Relaxed structures: BiNbSe4

In BiNbSe4, every Bi atom was replaced by Sc, Y or Sb. Each began in the structure of BiNbSe4, and the atoms and the lattice relaxed within its symmetry.

SbNbSe4 (P-6m2), relaxed in PBE+D3(BJ) (VASP):
{"group": "P-6m2", "cell": {"a": 3.531, "c": 12.847}, "sites": [["Nb", "1b", 0, 0, 0.5], ["Sb", "1e", "2/3", "1/3", 0], ["Se", "2g", 0, 0, 0.1473], ["Se", "2i", "2/3", "1/3", 0.372]]}

YNbSe4 (P-6m2), held on the lattice of BiNbSe4, relaxed in PBE+D3(BJ) (VASP):
{"group": "P-6m2", "cell": {"a": 3.567, "c": 13.084}, "sites": [["Nb", "1b", 0, 0, 0.5], ["Se", "2g", 0, 0, 0.1471], ["Se", "2i", "2/3", "1/3", 0.3748], ["Y", "1e", "2/3", "1/3", 0]]}
